Relaxed structures: Mg2HgSeTe2

In Mg2HgSeTe2, one Hg atom in 5 was replaced by Cu, Au or Bi. All runs used one cell of 30 atoms, in which the atoms and the lattice relaxed.

Cu substituting for Hg in Mg2HgSeTe2 (I-4m2), 1 in 5, relaxed in PBEsol (VASP):
{"group": "I-4", "cell": {"a": 9.882, "c": 18.727}, "sites": [["Cu", "2a", 0, 0, 0], ["Hg", "8g", 0.1107, 0.3039, 0.4968], ["Mg", "4e", 0, 0, 0.3232], ["Mg", "8g", 0.0958, 0.2978, 0.1762], ["Mg", "8g", 0.0989, 0.2965, 0.8238], ["Se", "2c", 0, 0.5, 0.25], ["Se", "8g", 0.102, 0.7993, 0.7488], ["Te", "4f", 0, 0.5, 0.5886], ["Te", "8g", 0.0909, 0.8203, 0.0847], ["Te", "8g", 0.0985, 0.7974, 0.411]]}

Au substituting for Hg in Mg2HgSeTe2 (I-4m2), 1 in 5, relaxed in PBEsol (VASP):
{"group": "I-4", "cell": {"a": 9.944, "c": 18.733}, "sites": [["Au", "2a", 0, 0, 0], ["Hg", "8g", 0.1057, 0.303, 0.4971], ["Mg", "4e", 0, 0, 0.3229], ["Mg", "8g", 0.0989, 0.2992, 0.1775], ["Mg", "8g", 0.0998, 0.2992, 0.823], ["Se", "2c", 0, 0.5, 0.25], ["Se", "8g", 0.1001, 0.7997, 0.7494], ["Te", "4f", 0, 0.5, 0.5888], ["Te", "8g", 0.0954, 0.8096, 0.0887], ["Te", "8g", 0.1007, 0.7994, 0.4107]]}

Bi substituting for Hg in Mg2HgSeTe2 (I-4m2), 1 in 5, relaxed in PBEsol (VASP):
{"group": "I-4", "cell": {"a": 10.12, "c": 18.696}, "sites": [["Bi", "2a", 0, 0, 0], ["Hg", "8g", 0.0935, 0.2956, 0.5034], ["Mg", "4e", 0, 0, 0.3214], ["Mg", "8g", 0.1018, 0.3041, 0.8199], ["Mg", "8g", 0.1035, 0.301, 0.1812], ["Se", "2c", 0, 0.5, 0.25], ["Se", "8g", 0.0962, 0.8004, 0.751], ["Te", "4f", 0, 0.5, 0.5913], ["Te", "8g", 0.0994, 0.7994, 0.4079], ["Te", "8g", 0.1063, 0.7853, 0.0967]]}
